Relaxed structures: Y5Rh2O12

Hydrostatic pressure was applied to Y5Rh2O12. The atoms and the lattice relaxed at each pressure.

Y5Rh2O12 (C2/m), spin-polarized, relaxed in r2SCAN:
{"group": "C2/m", "cell": {"a": 12.277, "b": 5.869, "c": 7.221, "beta": 107.22}, "sites": [["O", "4i", 0.0002, 0, 0.6811], ["O", "4i", 0.0003, 0.5, 0.688], ["O", "8j", 0.1524, 0.2492, 0.074], ["O", "8j", 0.1648, 0.2637, 0.5832], ["Rh", "4h", 0, 0.2463, 0.5], ["Y", "2a", 0, 0, 0], ["Y", "4i", 0.191, 0.5, 0.3298], ["Y", "4i", 0.1973, 0.5, 0.8601]]}

Y5Rh2O12 (C2/m), at 4 GPa, spin-polarized, relaxed in r2SCAN:
{"group": "C2/m", "cell": {"a": 12.194, "b": 5.825, "c": 7.156, "beta": 107.23}, "sites": [["O", "4i", 0.0002, 0, 0.6823], ["O", "4i", 0.0006, 0.5, 0.6903], ["O", "8j", 0.152, 0.2493, 0.0735], ["O", "8j", 0.1651, 0.2633, 0.5834], ["Rh", "4h", 0, 0.2465, 0.5], ["Y", "2a", 0, 0, 0], ["Y", "4i", 0.1908, 0.5, 0.3294], ["Y", "4i", 0.1976, 0.5, 0.8603]]}

Y5Rh2O12 (C2/m), at 4 GPa, spin-polarized, relaxed in PBEsol:
{"group": "C2/m", "cell": {"a": 12.127, "b": 5.798, "c": 7.101, "beta": 107.2}, "sites": [["O", "4i", 0.0001, 0, 0.6818], ["O", "4i", 0.0007, 0.5, 0.6917], ["O", "8j", 0.1517, 0.2492, 0.0731], ["O", "8j", 0.1661, 0.2642, 0.5841], ["Rh", "4h", 0, 0.2476, 0.5], ["Y", "2a", 0, 0, 0], ["Y", "4i", 0.1912, 0.5, 0.3302], ["Y", "4i", 0.1983, 0.5, 0.8602]]}

Y5Rh2O12 (C2/m), at 8 GPa, spin-polarized, relaxed in r2SCAN:
{"group": "C2/m", "cell": {"a": 12.12, "b": 5.785, "c": 7.098, "beta": 107.24}, "sites": [["O", "4i", 0.0002, 0, 0.6833], ["O", "4i", 0.0008, 0.5, 0.6925], ["O", "8j", 0.1517, 0.2494, 0.0729], ["O", "8j", 0.1655, 0.2629, 0.5835], ["Rh", "4h", 0, 0.2468, 0.5], ["Y", "2a", 0, 0, 0], ["Y", "4i", 0.1906, 0.5, 0.3291], ["Y", "4i", 0.1979, 0.5, 0.8605]]}

Y5Rh2O12 (C2/m), at 8 GPa, spin-polarized, relaxed in PBEsol:
{"group": "C2/m", "cell": {"a": 12.062, "b": 5.757, "c": 7.033, "beta": 107.2}, "sites": [["O", "4i", 0, 0, 0.3179], ["O", "4i", 0.0009, 0.5, 0.6944], ["O", "8j", 0.1512, 0.2492, 0.0724], ["O", "8j", 0.1665, 0.2643, 0.5844], ["Rh", "4h", 0, 0.2484, 0.5], ["Y", "2a", 0, 0, 0], ["Y", "4i", 0.1912, 0.5, 0.3304], ["Y", "4i", 0.1988, 0.5, 0.8603]]}

Y5Rh2O12 (C2/m), at 16 GPa, spin-polarized, relaxed in r2SCAN:
{"group": "C2/m", "cell": {"a": 11.991, "b": 5.712, "c": 6.998, "beta": 107.29}, "sites": [["O", "4i", 0.0002, 0, 0.6851], ["O", "4i", 0.0014, 0.5, 0.6967], ["O", "8j", 0.151, 0.2496, 0.0719], ["O", "8j", 0.166, 0.262, 0.5837], ["Rh", "4h", 0, 0.2473, 0.5], ["Y", "2a", 0, 0, 0], ["Y", "4i", 0.1902, 0.5, 0.3284], ["Y", "4i", 0.1986, 0.5, 0.8609]]}

Y5Rh2O12 (C2/m), at 16 GPa, spin-polarized, relaxed in PBEsol (doubtful):
{"group": "C2/m", "cell": {"a": 11.944, "b": 5.685, "c": 6.92, "beta": 107.22}, "sites": [["O", "4i", 0, 0, 0.3172], ["O", "4i", 0.0014, 0.5, 0.6996], ["O", "8j", 0.1504, 0.2492, 0.0712], ["O", "8j", 0.1672, 0.2639, 0.5848], ["Rh", "4h", 0, 0.25, 0.5], ["Y", "2a", 0, 0, 0], ["Y", "4i", 0.1912, 0.5, 0.3305], ["Y", "4i", 0.1997, 0.5, 0.8607]]}
